Relaxed structures: Cr5Te6Se2

In Cr5Te6Se2, one Cr atom in 10 (next to 1 Cr, 1 Se and 5 Te) was replaced by V, Mn or Co. All runs used one cell of 26 atoms, in which the atoms and the lattice relaxed.

Cr5Te6Se2 (C2/m), spin-polarized, relaxed in r2SCAN:
{"group": "C2/m", "cell": {"a": 12.359, "b": 7.805, "c": 8.994, "beta": 131.71}, "sites": [["Cr", "2a", 0, 0, 0], ["Cr", "4h", 0, 0.2783, 0.5], ["Cr", "4i", 0.2282, 0.5, 0.9788], ["Se", "4i", 0.0305, 0.5, 0.3326], ["Te", "4i", 0.0225, 0, 0.3238], ["Te", "8j", 0.2097, 0.2484, 0.1728]]}

Cr5Te6Se2 (C2/m), spin-polarized, relaxed in PBEsol:
{"group": "C2/m", "cell": {"a": 11.904, "b": 7.613, "c": 8.747, "beta": 131.27}, "sites": [["Cr", "2a", 0, 0, 0], ["Cr", "4h", 0, 0.2826, 0.5], ["Cr", "4i", 0.2286, 0.5, 0.9756], ["Se", "4i", 0.0365, 0.5, 0.3307], ["Te", "4i", 0.026, 0, 0.3277], ["Te", "8j", 0.2073, 0.2531, 0.1748]]}

V substituting for Cr (next to 1 Cr, 1 Se and 5 Te) in Cr5Te6Se2 (C2/m), 1 in 10, spin-polarized, relaxed in r2SCAN:
26
Lattice="0 7.8011 0 -6.0113 0 6.6734 6.39 0 6.6938" pbc="T T T"
Te -1.661 0 2.158
Se -1.627 3.901 2.215
Cr -3.002 2.176 3.34
Cr -3.002 5.625 3.34
Se 1.838 0 4.45
Te 1.872 3.901 4.495
Te 4.831 1.93 5.504
Te 4.831 5.871 5.504
Te -1.403 1.946 5.56
Te -1.403 5.855 5.56
Cr 3.155 0 6.546
Cr -3.07 3.901 6.54
Cr 0.191 3.901 6.664
Cr 3.44 3.901 6.806
V -2.839 0 6.996
Te 1.763 1.97 7.83
Te 1.763 5.831 7.83
Te -4.522 1.978 7.85
Te -4.522 5.823 7.85
Te -1.471 3.901 8.828
Se -1.333 0 8.902
Cr -2.801 1.724 9.976
Cr -2.801 6.078 9.976
Se 1.99 3.901 11.146
Te 2.105 0 11.24
Cr 0.391 0 13.331

V substituting for Cr (next to 1 Cr, 1 Se and 5 Te) in Cr5Te6Se2 (C2/m), 1 in 10, spin-polarized, relaxed in PBEsol:
26
Lattice="0 7.6235 0 -5.7875 0 6.5403 6.1327 0 6.5427" pbc="T T T"
Te -1.564 0 2.154
Se -1.496 3.812 2.168
Cr -2.886 2.146 3.285
Cr -2.886 5.478 3.285
Se 1.696 0 4.366
Te 1.77 3.812 4.358
Te -1.308 1.863 5.444
Te 4.664 1.921 5.362
Te 4.664 5.702 5.362
Te -1.308 5.76 5.444
Cr 3.055 0 6.4
Cr -2.936 3.812 6.377
Cr 0.194 3.812 6.52
Cr 3.274 3.812 6.676
V -2.769 0 6.876
Te 1.648 1.888 7.681
Te -4.408 1.968 7.686
Te -4.408 5.655 7.686
Te 1.648 5.736 7.681
Se -1.212 0 8.718
Te -1.398 3.812 8.665
Cr -2.717 1.658 9.742
Cr -2.717 5.965 9.742
Se 1.815 3.812 10.907
Te 1.987 0 10.986
Cr 0.342 0 13.047

Mn substituting for Cr (next to 1 Cr, 1 Se and 5 Te) in Cr5Te6Se2 (C2/m), 1 in 10, spin-polarized, relaxed in r2SCAN:
26
Lattice="0 7.8087 0 -5.9928 0 6.7119 6.3762 0 6.7377" pbc="T T T"
Te -1.648 0 2.164
Se -1.6 3.904 2.22
Cr -2.976 2.174 3.347
Cr -2.976 5.635 3.347
Cr 3.17 1.743 3.375
Cr 3.17 6.066 3.375
Se 1.809 0 4.502
Te 1.834 3.904 4.559
Te 4.823 1.938 5.558
Te -1.364 1.962 5.561
Te -1.364 5.847 5.561
Te 4.823 5.87 5.558
Cr 3.147 0 6.591
Cr -3.038 3.904 6.581
Cr -5.979 0 6.698
Cr 0.189 3.904 6.752
Mn -2.781 0 6.861
Cr 3.431 3.904 6.869
Te -4.453 1.954 7.883
Te 1.756 1.962 7.9
Te 1.756 5.846 7.9
Te -4.453 5.854 7.883
Se -1.468 0 8.944
Te -1.48 3.904 8.908
Se 2.023 3.904 11.212
Te 2.069 0 11.275

Mn substituting for Cr (next to 1 Cr, 1 Se and 5 Te) in Cr5Te6Se2 (C2/m), 1 in 10, spin-polarized, relaxed in PBEsol:
26
Lattice="0 7.6154 0 -5.7676 0 6.579 6.1194 0 6.5888" pbc="T T T"
Te -1.558 0 2.157
Se -1.458 3.808 2.169
Cr 3.048 1.674 3.298
Cr -2.863 2.146 3.285
Cr -2.863 5.47 3.285
Cr 3.048 5.941 3.298
Se 1.662 0 4.418
Te 1.731 3.808 4.43
Te -1.284 1.872 5.445
Te 4.672 1.928 5.428
Te -1.284 5.743 5.445
Te 4.672 5.687 5.428
Cr 3.046 0 6.432
Cr -2.908 3.808 6.434
Cr -5.757 0 6.57
Cr 0.168 3.808 6.602
Mn -2.725 0 6.732
Cr 3.27 3.808 6.744
Te -4.326 1.935 7.733
Te 1.639 1.877 7.741
Te -4.326 5.68 7.733
Te 1.639 5.738 7.741
Se -1.351 0 8.729
Te -1.402 3.808 8.752
Te 1.933 0 10.996
Se 1.851 3.808 10.988

Co substituting for Cr (next to 1 Cr, 1 Se and 5 Te) in Cr5Te6Se2 (C2/m), 1 in 10, spin-polarized, relaxed in r2SCAN:
26
Lattice="0 7.7683 0 -5.9495 0 6.6924 6.3223 0 6.7116" pbc="T T T"
Te -1.615 0 2.161
Se -1.554 3.884 2.22
Cr -2.942 2.165 3.345
Cr -2.942 5.604 3.345
Cr 3.133 1.716 3.363
Cr 3.133 6.053 3.363
Se 1.754 0 4.494
Te 1.782 3.884 4.544
Te 4.789 1.927 5.535
Te 4.789 5.841 5.535
Te -1.406 1.887 5.599
Te -1.406 5.882 5.599
Cr -3.019 3.884 6.548
Cr 3.113 0 6.569
Cr -5.921 0 6.673
Cr 0.149 3.884 6.732
Co -2.79 0 6.805
Cr 3.399 3.884 6.849
Te -4.329 1.874 7.807
Te -4.329 5.894 7.807
Te 1.725 1.949 7.881
Te 1.725 5.819 7.881
Se -1.517 0 8.83
Te -1.477 3.884 8.896
Se 1.983 3.884 11.168
Te 2.112 0 11.289

Co substituting for Cr (next to 1 Cr, 1 Se and 5 Te) in Cr5Te6Se2 (C2/m), 1 in 10, spin-polarized, relaxed in PBEsol:
26
Lattice="0 7.5861 0 -5.7101 0 6.5688 6.058 0 6.5787" pbc="T T T"
Te -1.518 0 2.143
Se -1.387 3.793 2.165
Cr 2.999 1.637 3.308
Cr -2.811 2.15 3.273
Cr -2.811 5.436 3.273
Cr 2.999 5.949 3.308
Se 1.587 0 4.424
Te 1.681 3.793 4.443
Te 4.639 1.92 5.414
Te 4.639 5.666 5.414
Te -1.318 1.81 5.483
Te -1.318 5.776 5.483
Cr 3.021 0 6.416
Cr -2.882 3.793 6.397
Cr -5.661 0 6.549
Cr 0.134 3.793 6.606
Co -2.741 0 6.689
Cr 3.239 3.793 6.742
Te -4.208 1.882 7.687
Te 1.61 1.865 7.741
Te -4.208 5.704 7.687
Te 1.61 5.722 7.741
Se -1.401 0 8.649
Te -1.413 3.793 8.753
Te 2.001 0 11.028
Se 1.812 3.793 10.952
